BaZnS2O8 (P-3)

The starting structure is a calculated one from the Alexandria database (agm004874335).

How was it computed?
The geometry is from PBEsol (VASP, 520 eV cutoff) under symmetry constraints. Values from the hybrid HSE06 (VASP) and the machine-learned potential MACE-MPA-0 follow a separate relaxation.

Computing times, on virtual CPUs of a shared Intel Xeon server
Method | k-points | One run
PBEsol (VASP) | 6×6×4 | 3.4 min on 1 CPU
r2SCAN (VASP) | 6×6×4 | 3.5 min on 4 CPUs
TASK (VASP) | 6×6×4 | 4.8 min on 2 CPUs
RS-DDH (VASP) | 3×3×2 | 2.1 min on 8 CPUs
HSE06 (VASP) | 3×3×2 | 3.2 min on 12 CPUs
MACE-MPA-0 | n/a | under 1 s on 1 CPU
One run is the wall time to compute the 12-atom cell from scratch, at fixed geometry with those k-points, plus any analysis of its bands, orbitals and charges, which differs between methods. One run of RS-DDH (VASP) leaves out the run for its permittivity. Semilocal runs correct the energies, forces and stresses of HSE06 (VASP) for a coarse k-mesh, and a single run's time leaves them out.

The formation energy's elemental references include the S8 molecule. The HSE06 k-mesh is coarse, which can put its gap about 0.05 eV off.

Where are the atoms?
data_BaZnS2O8
_symmetry_space_group_name_H-M 'P-3'
_symmetry_Int_Tables_number 147
_cell_length_a 4.945
_cell_length_b 4.945
_cell_length_c 7.484
_cell_angle_alpha 90
_cell_angle_beta 90
_cell_angle_gamma 120
loop_
_atom_site_label
_atom_site_fract_x
_atom_site_fract_y
_atom_site_fract_z
O1 0.3333 0.6667 0.0656
O2 0.0795 0.3567 0.325
S1 0.3333 0.6667 0.265
Zn1 0 0 0.5
Ba1 0 0 0

Zn has 6 O at 2.07 Å; S has 4 O at 1.48 to 1.49 Å.

What is known of its stability?
At 0 K, PBEsol finds no imaginary vibration at the zone centre.

What does the calculation predict?
Band gap (eV): PBEsol gives 5.22, HSE06 gives 7.30
Formation energy (eV/atom): PBEsol gives −1.947, HSE06 gives −2.000, MACE-MPA-0 gives −1.985
Volume per atom (Å³): PBEsol gives 13.21, HSE06 gives 13.69, MACE-MPA-0 gives 14.17
Mean static permittivity: PBEsol gives 9.2
Bulk modulus (GPa): PBEsol gives 42, MACE-MPA-0 gives 39
Harmonic-mean electron mass (m_e): PBEsol gives 0.535, HSE06 gives 0.514

In PBEsol the gap is indirect; the valence edge is mainly O p.